Relaxed structures: Cu2SiSe3

Biaxial strain was applied to Cu2SiSe3 in the (010) plane. Positive strain is tensile. Indices refer to the conventional cell of the ordered crystal (Cc). The atoms and the rest of the lattice relaxed, so that the only stress is the imposed one.

Cu2SiSe3 (Cc), relaxed in PBEsol (GPAW):
{"group": "Cc", "cell": {"a": 6.648, "b": 11.661, "c": 6.671, "beta": 108.68}, "sites": [["Cu", "4a", 0.2328, 0.0859, 0.9973], ["Cu", "4a", 0.243, 0.256, 0.5004], ["Se", "4a", 0.1183, 0.4206, 0.64], ["Se", "4a", 0.1202, 0.0856, 0.6209], ["Se", "4a", 0.1207, 0.2559, 0.1256], ["Si", "4a", 0.2594, 0.4147, 0.0213]]}

Cu2SiSe3 (Cc), +0.75% biaxial strain in the (010) plane, relaxed in r2SCAN (VASP):
{"group": "Cc", "cell": {"a": 6.727, "b": 11.67, "c": 6.728, "beta": 108.45}, "sites": [["Cu", "4a", 0.2335, 0.0869, 0.9972], ["Cu", "4a", 0.2438, 0.2543, 0.4995], ["Se", "4a", 0.1146, 0.0845, 0.6202], ["Se", "4a", 0.1212, 0.2583, 0.1244], ["Se", "4a", 0.1213, 0.4211, 0.6428], ["Si", "4a", 0.26, 0.4154, 0.0214]]}

Cu2SiSe3 (Cc), +0.75% biaxial strain in the (010) plane, relaxed in PBEsol (GPAW):
{"group": "Cc", "cell": {"a": 6.698, "b": 11.594, "c": 6.721, "beta": 108.68}, "sites": [["Cu", "4a", 0.2336, 0.0856, 0.9969], ["Cu", "4a", 0.2442, 0.2554, 0.4992], ["Se", "4a", 0.1184, 0.42, 0.6404], ["Se", "4a", 0.1186, 0.0855, 0.6219], ["Se", "4a", 0.1203, 0.2558, 0.1261], ["Si", "4a", 0.2594, 0.4149, 0.021]]}

Cu2SiSe3 (Cc), +1.5% biaxial strain in the (010) plane, relaxed in r2SCAN (VASP):
{"group": "Cc", "cell": {"a": 6.777, "b": 11.608, "c": 6.778, "beta": 108.45}, "sites": [["Cu", "4a", 0.2337, 0.0863, 0.9967], ["Cu", "4a", 0.2449, 0.2539, 0.4978], ["Se", "4a", 0.1132, 0.0848, 0.621], ["Se", "4a", 0.121, 0.2581, 0.1246], ["Se", "4a", 0.1215, 0.4208, 0.6437], ["Si", "4a", 0.2602, 0.4156, 0.0216]]}

Cu2SiSe3 (Cc), +1.5% biaxial strain in the (010) plane, relaxed in PBEsol (GPAW):
{"group": "Cc", "cell": {"a": 6.748, "b": 11.529, "c": 6.771, "beta": 108.68}, "sites": [["Cu", "4a", 0.2342, 0.0853, 0.9965], ["Cu", "4a", 0.2455, 0.2547, 0.4981], ["Se", "4a", 0.1171, 0.0856, 0.6228], ["Se", "4a", 0.1184, 0.4195, 0.6408], ["Se", "4a", 0.12, 0.2556, 0.1266], ["Si", "4a", 0.2594, 0.4151, 0.0207]]}

Cu2SiSe3 (Cc), +2.25% biaxial strain in the (010) plane, relaxed in r2SCAN (VASP):
{"group": "Cc", "cell": {"a": 6.827, "b": 11.549, "c": 6.829, "beta": 108.45}, "sites": [["Cu", "4a", 0.2335, 0.0858, 0.9961], ["Cu", "4a", 0.2462, 0.2532, 0.4968], ["Se", "4a", 0.1116, 0.0849, 0.6217], ["Se", "4a", 0.121, 0.2579, 0.125], ["Se", "4a", 0.1219, 0.4203, 0.6443], ["Si", "4a", 0.2603, 0.4158, 0.0217]]}

Cu2SiSe3 (Cc), +2.25% biaxial strain in the (010) plane, relaxed in PBEsol (GPAW):
{"group": "Cc", "cell": {"a": 6.797, "b": 11.466, "c": 6.821, "beta": 108.68}, "sites": [["Cu", "4a", 0.2346, 0.0849, 0.9961], ["Cu", "4a", 0.2466, 0.2541, 0.497], ["Se", "4a", 0.1156, 0.0856, 0.6236], ["Se", "4a", 0.1185, 0.419, 0.6412], ["Se", "4a", 0.1198, 0.2555, 0.127], ["Si", "4a", 0.2593, 0.4153, 0.0206]]}

Cu2SiSe3 (Cc), +2.25% biaxial strain in the (010) plane, other dimensions held, relaxed in r2SCAN (VASP):
{"group": "Cc", "cell": {"a": 6.827, "b": 11.732, "c": 6.829, "beta": 108.45}, "sites": [["Cu", "4a", 0.2314, 0.0865, 0.997], ["Cu", "4a", 0.245, 0.2532, 0.4977], ["Se", "4a", 0.1126, 0.0847, 0.621], ["Se", "4a", 0.1219, 0.2589, 0.1242], ["Se", "4a", 0.123, 0.421, 0.6438], ["Si", "4a", 0.2606, 0.4157, 0.0217]]}

Cu2SiSe3 (Cc), +2.25% biaxial strain in the (010) plane, other dimensions held, relaxed in PBEsol (GPAW):
{"group": "Cc", "cell": {"a": 6.797, "b": 11.661, "c": 6.821, "beta": 108.68}, "sites": [["Cu", "4a", 0.2325, 0.0854, 0.9969], ["Cu", "4a", 0.2457, 0.254, 0.4986], ["Se", "4a", 0.1165, 0.0854, 0.6227], ["Se", "4a", 0.1194, 0.4197, 0.6403], ["Se", "4a", 0.121, 0.2562, 0.1264], ["Si", "4a", 0.2594, 0.4151, 0.0206]]}
